Relaxed structures: MnFePtNi5

In MnFePtNi5, one Pt atom in 4 was replaced by Co, Cu or Au. All runs used one cell of 32 atoms, in which the atoms and the lattice relaxed.

MnFePtNi5 (Immm), spin-polarized, relaxed in PBEsol:
{"group": "Immm", "cell": {"a": 5.065, "b": 5.067, "c": 7.13}, "sites": [["Fe", "2a", 0, 0, 0], ["Mn", "2c", 0, 0, 0.5], ["Ni", "2b", 0, 0.5, 0.5], ["Ni", "8k", 0.25, 0.25, 0.25], ["Pt", "2d", 0, 0.5, 0]]}

Co substituting for Pt in MnFePtNi5 (Immm), 1 in 4, spin-polarized, relaxed in PBEsol:
{"group": "Fmmm", "cell": {"a": 10.049, "b": 10.056, "c": 14.243}, "sites": [["Co", "4a", 0, 0, 0], ["Fe", "8d", 0.25, 0, 0.25], ["Fe", "8h", 0, 0.243, 0], ["Mn", "8c", 0, 0.25, 0.25], ["Mn", "8g", 0.2443, 0, 0], ["Ni", "8e", 0.25, 0.25, 0], ["Ni", "8i", 0, 0, 0.25], ["Ni", "32p", 0.1231, 0.123, 0.123], ["Ni", "32p", 0.1256, 0.1254, 0.3756], ["Pt", "4b", 0, 0, 0.5], ["Pt", "8f", 0.25, 0.25, 0.25]]}

Cu substituting for Pt in MnFePtNi5 (Immm), 1 in 4, spin-polarized, relaxed in PBEsol:
{"group": "Fmmm", "cell": {"a": 10.1, "b": 10.104, "c": 14.165}, "sites": [["Cu", "4a", 0, 0, 0], ["Fe", "8d", 0.25, 0, 0.25], ["Fe", "8h", 0, 0.2467, 0], ["Mn", "8c", 0, 0.25, 0.25], ["Mn", "8g", 0.2469, 0, 0], ["Ni", "8e", 0.25, 0.25, 0], ["Ni", "8i", 0, 0, 0.2491], ["Ni", "32p", 0.123, 0.1236, 0.1231], ["Ni", "32p", 0.1255, 0.1252, 0.3753], ["Pt", "4b", 0, 0, 0.5], ["Pt", "8f", 0.25, 0.25, 0.25]]}

Au substituting for Pt in MnFePtNi5 (Immm), 1 in 4, spin-polarized, relaxed in PBEsol:
{"group": "Fmmm", "cell": {"a": 10.168, "b": 10.17, "c": 14.238}, "sites": [["Au", "4a", 0, 0, 0], ["Fe", "8c", 0, 0.25, 0.25], ["Fe", "8g", 0.2477, 0, 0.5], ["Mn", "8d", 0.25, 0, 0.25], ["Mn", "8h", 0, 0.2479, 0.5], ["Ni", "8e", 0.25, 0.25, 0], ["Ni", "8i", 0, 0, 0.2494], ["Ni", "32p", 0.1249, 0.1248, 0.3748], ["Ni", "32p", 0.1258, 0.1256, 0.1255], ["Pt", "4b", 0, 0, 0.5], ["Pt", "8f", 0.25, 0.25, 0.25]]}
